Relaxed structures: LaAlO3

In LaAlO3, one Al atom in 8 was replaced by Hg or Pb. All runs used one cell of 40 atoms, in which the atoms and the lattice relaxed.

LaAlO3 (I4/mcm), relaxed in PBEsol (Quantum ESPRESSO):
{"group": "I4/mcm", "cell": {"a": 5.335, "c": 7.602}, "sites": [["Al", "4c", 0, 0, 0], ["La", "4b", 0, 0.5, 0.25], ["O", "4a", 0, 0, 0.25], ["O", "8h", 0.2189, 0.2811, 0]]}

Hg substituting for Al in LaAlO3 (I4/mcm), 1 in 8, spin-polarized, relaxed in PBEsol (Quantum ESPRESSO):
{"group": "P-1", "cell": {"a": 7.649, "b": 7.672, "c": 9.426, "alpha": 66.13, "beta": 66.5, "gamma": 89.87}, "sites": [["Al", "1f", 0.5, 0, 0.5], ["Al", "1g", 0, 0.5, 0.5], ["Al", "1h", 0.5, 0.5, 0.5], ["Al", "2i", 0.2497, 0.7496, 0.9993], ["Al", "2i", 0.2549, 0.258, 0.9901], ["Hg", "1b", 0, 0, 0.5], ["La", "2i", 0.1184, 0.6202, 0.7574], ["La", "2i", 0.1217, 0.1295, 0.755], ["La", "2i", 0.3785, 0.3812, 0.2475], ["La", "2i", 0.3898, 0.8801, 0.2385], ["O", "2i", 0.0028, 0.2692, 0.9921], ["O", "2i", 0.0701, 0.7508, 0.4523], ["O", "2i", 0.1226, 0.5869, 0.2487], ["O", "2i", 0.1455, 0.1931, 0.2179], ["O", "2i", 0.2221, 0.988, 0.0255], ["O", "2i", 0.2522, 0.456, 0.5009], ["O", "2i", 0.2676, 0.0603, 0.5009], ["O", "2i", 0.2849, 0.5265, 0.9548], ["O", "2i", 0.3754, 0.9081, 0.751], ["O", "2i", 0.376, 0.347, 0.7472], ["O", "2i", 0.4415, 0.7373, 0.5267], ["O", "2i", 0.4928, 0.7616, 0.0105]]}

Pb substituting for Al in LaAlO3 (I4/mcm), 1 in 8, spin-polarized, relaxed in PBEsol (Quantum ESPRESSO):
{"group": "I4/m", "cell": {"a": 7.684, "c": 15.544}, "sites": [["Al", "2b", 0, 0, 0.5], ["Al", "4c", 0, 0.5, 0], ["Al", "4d", 0, 0.5, 0.25], ["Al", "4e", 0, 0, 0.2555], ["La", "16i", 0.2445, 0.2472, 0.3718], ["O", "4e", 0, 0, 0.1397], ["O", "4e", 0, 0, 0.3766], ["O", "8g", 0, 0.5, 0.1263], ["O", "8h", 0.0578, 0.2467, 0.5], ["O", "8h", 0.0677, 0.2764, 0], ["O", "16i", 0.0319, 0.7491, 0.2547], ["Pb", "2a", 0, 0, 0]]}
